Relaxed structures: PbTiO3

The amount of Ta in PbTiO3 was varied, by putting it in place of one Ti atom in cells of 30 and 20 atoms. In each cell the atoms and the lattice relaxed.

Ta substituting for Ti in PbTiO3 (P4mm), 16.7% Ta, spin-polarized, relaxed in PBE (VASP):
30
Lattice="-3.9206 3.9211 4.4684 -3.9206 -3.9211 4.4684 7.8356 3.9211 4.4638" pbc="T T T"
Pb -0.112 -0.088 0.6
Ta 1.959 1.961 2.47
Ti -1.984 1.961 2.642
Ti -1.976 -1.961 2.745
O 1.964 1.961 4.327
O -1.987 1.961 4.404
O -1.967 -1.961 4.533
Pb 0.071 0.063 5.047
Pb 0.071 3.858 5.047
Pb -4.032 0.088 5.068
Pb 3.944 3.91 5.134
O -1.958 0.011 6.628
O 1.959 0.008 6.643
O 0.006 1.961 6.619
O -1.958 3.91 6.628
O 1.959 3.913 6.643
O -3.937 -1.961 6.657
O -3.939 1.961 6.691
O 3.926 1.961 6.722
O 5.873 3.903 6.699
Ti 1.979 5.882 7.049
Ti -1.955 1.961 7.073
Ti 1.964 1.961 7.122
O -1.934 1.961 8.835
O 1.983 5.882 8.823
O 1.932 1.961 8.887
Pb 0.023 3.932 9.602
O -3.909 1.961 11.072
O -0.002 1.961 11.13
O 1.953 3.939 11.167

Ta substituting for Ti in PbTiO3 (P4mm), 25% Ta, spin-polarized, relaxed in PBE (VASP):
{"group": "I4mm", "cell": {"a": 7.929, "c": 8.631}, "sites": [["O", "2a", 0, 0, 0.2603], ["O", "2a", 0, 0, 0.7409], ["O", "4b", 0, 0.5, 0.246], ["O", "8d", 0, 0.2477, 0.9979], ["O", "8d", 0, 0.251, 0.4957], ["Pb", "8c", 0.2402, 0.2402, 0.8146], ["Ta", "2a", 0, 0, 0.5226], ["Ti", "2a", 0, 0, 0.0514], ["Ti", "4b", 0, 0.5, 0.0403]]}
